Relaxed structures: TaW3

In TaW3, every Ta atom was replaced by Al or Nb. Each began in the structure of TaW3, and the atoms and the lattice relaxed within its symmetry.

AlW3 (R-3m), relaxed in PBEsol (VASP):
{"group": "R-3m", "cell": {"a": 5.576, "c": 20.741}, "sites": [["Al", "3a", 0, 0, 0], ["Al", "6c", 0, 0, 0.2213], ["W", "9e", 0, 0.5, 0], ["W", "18h", 0.0097, 0.5048, 0.2225]]}

NbW3 (R-3m), unstable to distortion according to a learned potential, relaxed in PBEsol (VASP):
{"group": "R-3m", "cell": {"a": 5.55, "c": 22.279}, "sites": [["Nb", "3a", 0, 0, 0], ["Nb", "6c", 0, 0, 0.2218], ["W", "9e", 0, 0.5, 0], ["W", "18h", 0.0029, 0.5015, 0.2225]]}
